Relaxed structures from a DFT study of interstitial P in MgO (Fm-3m)

They can include metastable forms and reference structures, such as a clean host or a free molecule. Learned potentials proposed many of the starting structures, and made any amorphous part.

A periodic cell (Mg39O39P, net moment 1 μB), relaxed in DD-RSH-CAM:
79
Lattice="-6.306 4.204 6.306 -6.306 -6.306 4.204 6.306 4.204 6.306" pbc="T T T"
O -2.124 -2.125 2.107
O -0.08 -0.058 2.082
Mg -2.133 -0.034 2.094
Mg -4.244 -4.169 3.892
O -4.21 -2.085 4.161
Mg -2.082 -2.088 4.219
Mg -4.21 0.013 4.159
O -2.113 0.028 4.171
Mg 0.014 0.021 4.16
O -4.216 2.078 4.188
Mg -2.135 2.104 4.228
O -0.017 2.123 4.208
Mg 2.128 2.12 4.418
P -4.432 -4.512 6.127
O -1.932 -1.951 6.234
Mg -4.283 -1.897 6.232
O -4.217 4.129 6.218
Mg -6.643 -4.125 6.262
O -6.362 -2.059 6.298
Mg -6.343 0.021 6.3
O -4.223 0.027 6.275
Mg -2.071 0.02 6.27
O 0.029 0.049 6.279
O -6.287 2.086 6.334
Mg -4.217 2.068 6.273
O -2.113 2.096 6.305
Mg -0.021 2.114 6.31
O 2.103 2.115 6.342
Mg -2.132 4.205 6.312
O -0.03 4.205 6.327
O 4.185 4.198 6.311
O -3.557 -3.493 6.901
Mg -2.143 -2.136 8.338
Mg -0.058 -0.033 8.348
O -8.421 -2.108 8.402
Mg -6.307 -2.093 8.427
Mg -8.388 -0.011 8.385
O -6.333 0.004 8.404
Mg -4.219 -0.004 8.425
O -2.126 -0.008 8.365
O -4.191 1.989 8.415
Mg -2.049 2.039 8.404
Mg -6.341 2.077 8.41
O 0.011 2.079 8.394
Mg 2.098 2.125 8.369
O -2.034 4.127 8.427
Mg 0.015 4.162 8.408
O 2.089 4.196 8.397
Mg -4.094 3.843 8.488
O -4.271 -1.978 8.559
Mg -2.155 -0.029 10.44
O -0.121 -0.005 10.382
Mg -4.216 -2.061 10.537
Mg -0.01 -2.1 10.505
O -8.412 0 10.505
Mg -6.295 -0.004 10.486
O -4.219 0.016 10.539
O -6.28 2.097 10.482
O -2.115 2.088 10.51
Mg -0.023 2.081 10.487
Mg -2.076 4.199 10.532
O 0.017 4.179 10.506
Mg 0.02 6.303 10.545
Mg -4.206 2.053 10.565
O -4.179 4.145 10.573
O -1.979 6.246 10.636
Mg -8.193 -0.037 12.614
O -6.266 -0.016 12.606
Mg -4.226 -0.007 12.611
O -2.209 0.012 12.607
Mg -6.277 2.146 12.591
O -4.214 2.095 12.623
Mg -2.152 2.146 12.613
Mg -4.208 4.194 12.615
O -2.109 4.199 12.627
Mg -2.065 6.314 12.639
O -4.207 4.196 14.627
O -6.302 2.09 14.692
Mg -4.22 2.054 14.685

A periodic cell (Mg39O39P, charge -1), relaxed in DD-RSH-CAM:
79
Lattice="-6.306 4.204 6.306 -6.306 -6.306 4.204 6.306 4.204 6.306" pbc="T T T"
O -2.13 -2.123 2.089
O -0.101 -0.089 2.08
Mg -2.134 -0.033 2.081
Mg -4.177 -4.179 3.93
O -4.197 -2.04 4.115
Mg -2.076 -2.081 4.191
Mg -4.205 0.007 4.153
O -2.114 0.039 4.156
Mg 0.002 0.012 4.168
O -4.216 2.071 4.178
Mg -2.142 2.104 4.235
O -0.085 2.121 4.278
Mg 2.044 2.074 4.376
P -4.368 -4.368 6.15
Mg -4.276 -1.929 6.218
O -1.909 -1.916 6.165
O -4.221 4.101 6.203
Mg -6.587 -4.167 6.339
O -6.388 -2.033 6.306
Mg -6.341 0.017 6.295
O -4.217 0.018 6.275
Mg -2.073 0.022 6.27
O 0.034 0.046 6.292
O -6.274 2.08 6.34
Mg -4.218 2.068 6.281
O -2.129 2.088 6.316
Mg -0.037 2.112 6.324
O 2.089 2.108 6.33
Mg -2.138 4.202 6.314
O -0.042 4.203 6.343
O 4.175 4.191 6.302
O -3.422 -3.414 7.061
Mg -2.196 -2.204 8.296
O -8.429 -2.112 8.403
Mg -6.321 -2.085 8.431
Mg -8.38 -0.012 8.377
O -6.329 0.023 8.391
Mg -4.223 0.008 8.421
O -2.134 -0.013 8.367
Mg -0.059 -0.045 8.364
O -4.192 2.027 8.416
Mg -6.338 2.08 8.402
Mg -2.072 2.053 8.411
O 0.003 2.071 8.396
Mg 2.091 2.119 8.367
O -2.035 4.118 8.423
Mg 0.008 4.162 8.414
O 2.087 4.205 8.38
Mg -4.162 3.929 8.458
O -4.338 -1.933 8.593
O -8.337 0.003 10.435
Mg -2.141 -0.038 10.447
O -0.107 -0.024 10.4
Mg -4.226 -2.067 10.531
Mg -0.013 -2.103 10.498
Mg -6.287 0 10.473
O -4.214 0.031 10.546
O -6.267 2.102 10.471
O -2.112 2.083 10.509
Mg -0.008 2.059 10.502
Mg -2.078 4.199 10.528
O 0.031 4.164 10.502
Mg 0.021 6.292 10.54
Mg -4.201 2.069 10.55
O -4.191 4.13 10.586
O -1.923 6.186 10.688
Mg -8.226 -0.058 12.546
O -6.274 -0.015 12.599
Mg -4.222 -0.005 12.604
O -2.185 0.008 12.607
Mg -6.28 2.14 12.584
O -4.214 2.088 12.625
Mg -2.141 2.132 12.609
Mg -4.208 4.191 12.621
O -2.118 4.185 12.638
Mg -2.073 6.304 12.633
O -4.207 4.19 14.642
O -6.31 2.081 14.681
Mg -4.225 2.054 14.687

A periodic cell (Mg39O39P, charge -2, net moment 1 μB), relaxed in DD-RSH-CAM:
79
Lattice="-6.306 4.204 6.306 -6.306 -6.306 4.204 6.306 4.204 6.306" pbc="T T T"
O -2.144 -2.125 2.077
O -0.133 -0.116 2.106
Mg -2.141 -0.032 2.079
Mg -4.186 -4.189 3.967
O -4.204 -2.038 4.086
O -2.132 0.049 4.138
Mg -6.282 -6.282 4.227
Mg -2.086 -2.092 4.165
Mg -4.208 -0.01 4.151
Mg -0.003 0.003 4.17
O -4.217 2.061 4.167
Mg -2.14 2.098 4.221
O -0.11 2.106 4.283
Mg 2.058 2.088 4.347
O -1.856 -1.871 6.076
P -4.333 -4.337 6.176
Mg -4.259 -1.962 6.245
O -4.192 4.074 6.174
Mg -6.548 -4.187 6.323
O -6.413 -2.027 6.294
Mg -6.346 0.009 6.29
O -4.22 0.012 6.272
Mg -2.077 0.024 6.255
O 0.046 0.052 6.297
O -6.256 2.084 6.349
Mg -4.211 2.063 6.28
O -2.13 2.074 6.309
Mg -0.037 2.111 6.313
O 2.089 2.108 6.325
Mg -2.138 4.2 6.317
O 4.177 4.195 6.297
O -0.065 4.196 6.358
O -3.264 -3.246 7.235
Mg -2.144 -2.165 8.353
O -8.433 -2.123 8.393
Mg -6.347 -2.095 8.421
Mg -8.392 -0.018 8.377
O -6.349 0.039 8.379
Mg -4.241 0.013 8.415
O -2.142 -0.016 8.361
Mg -0.054 -0.035 8.357
O -4.19 2.034 8.408
Mg -6.339 2.077 8.402
Mg -2.08 2.055 8.403
O -0.001 2.069 8.383
Mg 2.083 2.111 8.366
Mg -4.175 3.966 8.442
O -2.035 4.088 8.417
Mg -0.009 4.162 8.414
O 2.081 4.207 8.371
O -4.433 -1.881 8.647
O -8.332 -0.008 10.405
O -0.134 0.001 10.37
Mg -4.244 -2.067 10.539
Mg -6.298 -0.007 10.468
Mg -2.146 -0.028 10.45
O -6.255 2.087 10.454
Mg -4.205 2.074 10.54
O -2.121 2.08 10.502
Mg -0.003 2.06 10.501
O 0.043 4.144 10.495
Mg -2.09 4.178 10.519
Mg 0.032 6.279 10.542
O -4.214 0.045 10.557
O -4.203 4.103 10.591
O -1.869 6.102 10.741
Mg -8.264 -0.031 12.566
O -6.288 -0.017 12.599
Mg -4.229 -0.008 12.602
O -2.177 0.005 12.596
Mg -6.27 2.134 12.569
O -4.213 2.079 12.63
Mg -2.137 2.12 12.604
Mg -4.206 4.193 12.611
Mg -2.068 6.295 12.64
O -2.131 4.165 12.652
O -4.214 4.184 14.648
O -6.31 2.083 14.686
Mg -4.222 2.051 14.684

A periodic cell (Mg39O39P, charge -3), relaxed in DD-RSH-CAM:
79
Lattice="-6.306 4.204 6.306 -6.306 -6.306 4.204 6.306 4.204 6.306" pbc="T T T"
O -2.116 -2.162 2.101
Mg -2.1 -0.077 2.106
O -0.072 -0.107 2.098
Mg -4.212 -4.251 4.072
O -4.243 -2.052 4.067
Mg -4.255 0.01 4.076
O -4.194 2.11 4.097
Mg -2.08 -2.186 4.189
O -2.112 -0.059 4.176
Mg 0.012 -0.054 4.18
Mg -2.141 2.033 4.231
O -0.143 2.011 4.288
Mg 2.03 2.099 4.426
O -4.63 0.21 5.894
O -1.658 -2.309 6.045
Mg -4.426 -1.818 6.105
Mg -6.453 0.027 6.242
O -4.216 4.072 6.225
Mg -6.448 -4.245 6.305
O -6.458 -2.046 6.27
Mg -2.001 -0.128 6.283
O 0.046 -0.031 6.309
Mg -4.244 2.024 6.26
O -2.143 2.017 6.299
O -6.385 2.137 6.326
Mg -0.051 2.064 6.334
Mg -2.138 4.157 6.312
O 4.181 4.178 6.348
P -4.159 -4.137 6.353
O 2.097 2 6.403
O -0.103 4.155 6.382
Mg 2.08 4.175 6.422
O -3.246 -1.055 7.232
Mg -2.215 -2.188 8.262
O -8.427 -2.158 8.388
Mg -6.336 -2.184 8.427
Mg -8.388 -0.056 8.382
O -6.313 -0.044 8.376
Mg -0.001 -0.046 8.422
Mg -6.307 2.038 8.382
O -4.206 2.031 8.376
Mg -2.097 2.047 8.399
O 0.046 2.086 8.385
Mg 2.095 2.06 8.396
Mg -4.221 4.049 8.376
O -2.09 4.074 8.378
Mg -0.037 4.134 8.391
O 2.118 4.175 8.388
Mg -4.209 -0.12 8.467
O -1.874 0.176 8.633
O -4.47 -2.29 8.82
O -8.339 -0.084 10.367
O -6.198 2.051 10.405
O -0.14 4.169 10.385
Mg -6.29 -0.049 10.466
O -4.198 -0.018 10.538
Mg -2.089 -0.04 10.505
O -0.019 -0.047 10.495
Mg -4.183 2.054 10.484
O -2.144 2.111 10.548
Mg -0.068 2.07 10.46
Mg -2.164 4.214 10.455
Mg 0.007 6.267 10.525
O -4.219 4.1 10.591
O -2.018 6.276 10.607
Mg -8.183 -0.012 12.543
O -6.199 -0.112 12.588
Mg -4.185 -0.036 12.588
O -2.126 -0.045 12.603
Mg -6.162 2.055 12.586
O -4.177 2.062 12.614
Mg -2.135 2.096 12.597
Mg -4.205 4.158 12.634
O -2.152 4.197 12.63
Mg -2.108 6.316 12.624
Mg -0.031 8.383 12.594
Mg -4.204 2.03 14.704
O -6.27 2.058 14.701
O -4.205 4.134 14.704

A periodic cell (Mg39O39P, charge +1), relaxed in HSE06:
79
Lattice="-6.306 4.204 6.306 -6.306 -6.306 4.204 6.306 4.204 6.306" pbc="T T T"
P 1.348 0.862 1.768
O -0.242 -0.267 2.034
O -2.175 -2.154 2.106
Mg -2.192 -0.033 2.099
Mg -4.198 -4.036 4.093
O -0.024 2.102 4.142
O -4.225 -2.052 4.174
Mg -2.094 -2.095 4.193
Mg -4.213 0.008 4.214
O -2.127 0.016 4.197
Mg -0.013 -0.017 4.165
Mg -2.146 2.104 4.227
Mg 2.114 2.087 4.196
O -4.225 2.135 4.263
Mg -6.627 -3.96 6.226
O -3.9 -4.009 6.199
O -2.066 -2.071 6.287
O -6.368 -2.046 6.284
Mg -4.188 -2.049 6.277
Mg -6.298 0.001 6.328
O -4.213 -0.012 6.297
Mg -2.109 -0.014 6.274
O -0.026 0.018 6.293
O -6.317 2.083 6.291
O -2.141 2.127 6.309
Mg 0.005 2.102 6.264
O 2.084 2.112 6.294
Mg -2.073 4.222 6.339
Mg 2.077 4.191 6.286
Mg -4.242 2.058 6.35
Mg -1.967 1.945 8.336
O -8.467 -2.107 8.444
Mg -6.323 -2.105 8.406
O -4.23 -2.129 8.375
Mg -2.137 -2.124 8.37
Mg -4.22 -0.065 8.4
Mg -8.419 -0.01 8.418
O -6.321 -0.036 8.406
O -2.128 -0.046 8.365
Mg -0.024 -0.018 8.379
O -4.2 1.926 8.413
Mg -6.334 2.011 8.404
O 0.022 2.097 8.364
Mg 2.082 2.12 8.38
O -1.947 4.171 8.415
Mg 0.038 4.191 8.398
O 2.078 4.21 8.414
Mg -3.636 3.603 8.986
O -0.17 0.128 10.382
O -2.198 2.172 10.447
O -6.306 -2.115 10.487
O -2.176 -2.105 10.478
Mg -0.172 -2.109 10.454
O -8.391 -0.011 10.48
Mg -6.319 -0.029 10.496
O -4.239 -0.042 10.523
Mg -2.188 -0.003 10.456
O -6.307 2.075 10.52
Mg -0.028 2.148 10.461
O 0.021 4.213 10.524
O -2.091 6.29 10.52
Mg 0.007 6.31 10.524
O -10.68 -1.91 10.661
Mg -4.287 1.957 10.669
O -4.167 4.149 10.712
Mg -1.977 4.263 10.665
Mg -8.291 -0.003 12.597
O -6.281 -0.001 12.618
Mg -4.239 -0.022 12.648
O -2.218 0.039 12.6
Mg -6.332 2.12 12.621
Mg -2.198 2.167 12.634
Mg -2.129 6.306 12.638
O -4.245 2.085 12.668
Mg -4.237 4.224 12.666
O -2.099 4.209 12.663
O -6.329 2.095 14.723
Mg -4.252 2.115 14.707
O -4.236 4.197 14.711

A periodic cell (Mg39O39P, charge +1), relaxed in DD-RSH-CAM:
79
Lattice="-6.306 4.204 6.306 -6.306 -6.306 4.204 6.306 4.204 6.306" pbc="T T T"
Mg -2.168 -0.116 2.14
O -0.014 -0.134 2.118
O -2.158 -2.153 2.173
Mg 2.129 2.091 4.119
Mg -4.21 -4.344 4.23
Mg -1.989 -2.152 4.241
O -2.115 -0.06 4.212
Mg -4.234 0.031 4.24
Mg 0.053 -0.043 4.207
O -4.183 2.091 4.19
Mg -2.092 2.118 4.181
O 0.01 2.083 4.164
O -4.544 -2.268 4.433
P -5.289 -2.692 5.974
O -6.587 -1.716 6.063
Mg -6.502 -4.561 6.245
Mg -1.944 0.12 6.244
O -3.96 -4.472 6.283
O -1.925 -2.101 6.289
O 0.049 0.001 6.288
Mg -6.314 0.145 6.292
O -4.149 0.132 6.309
O -6.311 2.104 6.308
Mg -4.173 2.119 6.291
O -2.054 2.116 6.268
Mg 0.042 2.109 6.272
O 2.093 2.088 6.309
Mg -6.282 4.118 6.294
O -4.179 4.14 6.284
Mg -2.07 4.193 6.308
O 0.026 4.197 6.304
O 4.213 4.139 6.384
Mg 2.124 4.174 6.363
Mg -3.612 -1.604 6.841
O -2.139 -0.064 8.33
O -8.373 -2.107 8.386
Mg 0.008 -0.063 8.392
Mg -8.415 -0.019 8.411
O -6.278 -0.006 8.411
Mg 2.062 2.026 8.35
Mg -6.303 2.072 8.418
O -4.195 2.092 8.409
Mg -2.119 2.076 8.35
O -0.009 2.054 8.357
Mg -4.132 4.116 8.417
O -2.028 4.12 8.395
Mg 0.01 4.197 8.388
Mg -6.276 -2.085 8.472
Mg -4.224 0.097 8.545
O 2.091 4.115 8.46
Mg -1.96 -2.168 8.583
O -4.098 -2.053 8.61
Mg -0.221 2.15 10.299
O -0.119 -0.181 10.384
O -2.169 2.064 10.449
O -0.003 4.243 10.45
O -8.383 -0.009 10.495
Mg -6.289 -0.018 10.529
Mg -2.13 -0.049 10.503
O -6.265 2.075 10.508
Mg -4.198 2.105 10.526
O -4.193 4.174 10.517
Mg -2.112 4.226 10.501
O -2.07 6.31 10.521
Mg 0.019 6.287 10.473
O -4.198 -0.002 10.56
Mg -8.342 -0.041 12.603
O -6.27 -0.024 12.593
Mg -4.197 -0.019 12.624
O -2.136 -0.05 12.612
Mg -6.243 2.078 12.62
O -4.195 2.096 12.622
Mg -2.185 2.129 12.591
Mg -4.196 4.213 12.6
O -2.157 4.255 12.618
Mg -2.137 6.279 12.619
O -6.264 2.043 14.704
Mg -4.187 2.079 14.714
O -4.209 4.179 14.741

A periodic cell (Mg39O39P, charge +4, atomic moments summing to 0.8 μB), relaxed in r2SCAN:
79
Lattice="-6.306 4.204 6.306 -6.306 -6.306 4.204 6.306 4.204 6.306" pbc="T T T"
Mg -1.245 -0.841 1.259
O -2.152 -2.185 2.161
O 0.105 0.052 2.155
P -2.573 0.461 2.569
O -2.263 0.161 4.072
Mg -4.181 -4.16 4.223
Mg -2.122 -2.179 4.226
O -4.213 -2.03 4.21
Mg 0.099 0.034 4.22
O -4.239 2.122 4.234
O -0.055 2.111 4.2
Mg 2.067 2.126 4.166
Mg -4.417 0.02 4.409
Mg -2.104 2.296 4.406
Mg -6.213 -4.181 6.317
O -4.198 -4.173 6.299
O -6.352 -2.115 6.319
Mg -4.221 -2.084 6.319
O -2.131 -2.026 6.269
O -0.053 0.043 6.278
Mg -0.004 2.134 6.334
O 2.071 2.139 6.337
Mg -6.363 0.005 6.371
O -4.241 0.046 6.359
Mg -2.128 0.042 6.422
Mg -4.217 2.147 6.363
O -2.116 2.115 6.353
O -6.416 2.218 6.421
O 0.017 4.211 6.361
O -8.412 -2.068 8.405
Mg -6.306 -2.092 8.414
O -4.219 -2.096 8.391
Mg -2.116 -2.091 8.354
Mg -8.425 -0.021 8.438
O -6.301 -0.035 8.447
Mg -4.183 -0.028 8.431
O -2.102 0.017 8.419
Mg -0.016 0.056 8.38
Mg 2.078 2.023 8.436
Mg -2.106 2.115 8.435
O 0.017 2.155 8.438
Mg -4.162 4.223 8.421
O -2.13 4.204 8.427
Mg -0.135 4.218 8.437
O -4.166 2.093 8.453
Mg -6.092 1.896 8.598
O 2.232 4.358 8.569
Mg -4.226 -2.086 10.416
O -2.149 -2.065 10.408
Mg -2.118 0.01 10.427
O -10.473 -2.078 10.502
O -8.414 0.001 10.529
O -0.027 0.023 10.538
O -6.33 2.139 10.541
Mg -0.028 2.103 10.535
O -4.189 4.23 10.538
Mg -2.13 4.183 10.488
O -0.061 4.244 10.545
O -2.131 6.321 10.466
Mg -0.057 6.35 10.516
Mg -8.414 -2.058 10.558
Mg -6.332 -0.036 10.553
O -4.208 -0.003 10.575
Mg -4.167 2.126 10.55
O -2.108 2.071 10.563
Mg -2.287 6.125 12.393
Mg -8.44 0.021 12.618
O -6.36 0.007 12.629
Mg -4.413 0.196 12.624
O -4.205 2.143 12.623
Mg -6.367 2.167 12.603
Mg -2.108 2.216 12.622
Mg -4.257 4.205 12.629
O -2.129 4.205 12.621
O -2.264 -0.14 12.768
O -6.309 2.135 14.659
Mg -4.188 2.144 14.693
O -4.237 4.207 14.73
Mg -6.096 2.28 16.592

A periodic cell (Mg39O39P, charge +2, atomic moments summing to 0.7 μB), relaxed in r2SCAN:
79
Lattice="-6.306 4.204 6.306 -6.306 -6.306 4.204 6.306 4.204 6.306" pbc="T T T"
O -2.137 -2.138 2.12
Mg -2.154 -0.061 2.113
O -0.02 -0.042 2.092
Mg -4.214 -4.379 4.029
O -4.272 -2.185 4.145
O -0.001 2.104 4.142
Mg -2.052 -2.128 4.211
Mg -4.221 0.031 4.207
O -2.113 -0.02 4.191
Mg 0.027 -0.019 4.176
O -4.209 2.094 4.179
Mg -2.122 2.125 4.172
Mg 2.099 2.106 4.24
P -4.781 -2.679 5.761
O -4.2 -4.306 6.25
Mg -1.929 0.17 6.184
Mg -6.494 -4.375 6.273
O -6.425 -2.106 6.253
O -1.929 -2.113 6.295
Mg -6.314 0.035 6.288
O 0.038 0.019 6.27
O -4.213 0.164 6.289
O -6.334 2.094 6.294
Mg -4.217 2.135 6.281
O -2.082 2.138 6.27
Mg 0.024 2.13 6.279
O 2.098 2.084 6.303
Mg -6.303 4.154 6.314
O -4.209 4.165 6.287
Mg -2.092 4.198 6.296
O -0.013 4.201 6.313
Mg 2.088 4.191 6.363
O 4.203 4.167 6.355
Mg -3.505 -1.408 7.002
O -2.221 -0.115 8.284
Mg -0.018 -0.047 8.349
Mg -2.152 2.104 8.349
Mg 2.076 2.06 8.338
O -8.408 -2.107 8.381
Mg -6.308 -2.107 8.444
Mg -8.409 -0.022 8.384
O -6.32 -0.014 8.399
Mg -6.348 2.098 8.399
O -4.227 2.123 8.412
O -0.048 2.057 8.358
Mg -4.206 4.139 8.402
O -2.117 4.197 8.398
Mg -0.018 4.19 8.396
O 2.076 4.151 8.432
Mg -1.931 -2.222 8.586
O -4.208 -2.107 8.585
Mg -4.323 0.161 8.582
Mg -0.191 2.07 10.337
O -0.093 -0.073 10.421
O -8.445 -0.011 10.503
Mg -6.334 -0.016 10.533
Mg -2.164 -0.047 10.495
O -6.297 2.086 10.489
Mg -4.226 2.124 10.527
O -2.164 2.062 10.459
O -0.011 4.148 10.499
O -4.207 4.217 10.488
Mg -2.124 4.203 10.493
O -2.108 6.291 10.501
Mg 0.015 6.265 10.494
O -4.229 0.005 10.551
Mg -8.361 -0.008 12.605
O -6.303 -0.032 12.612
Mg -4.23 -0.024 12.61
O -2.158 -0.029 12.596
Mg -6.257 2.083 12.6
O -4.216 2.098 12.597
Mg -2.186 2.093 12.588
Mg -4.203 4.2 12.589
O -2.107 4.182 12.59
Mg -2.116 6.262 12.631
O -6.268 2.069 14.719
Mg -4.204 2.059 14.671
O -4.219 4.172 14.668
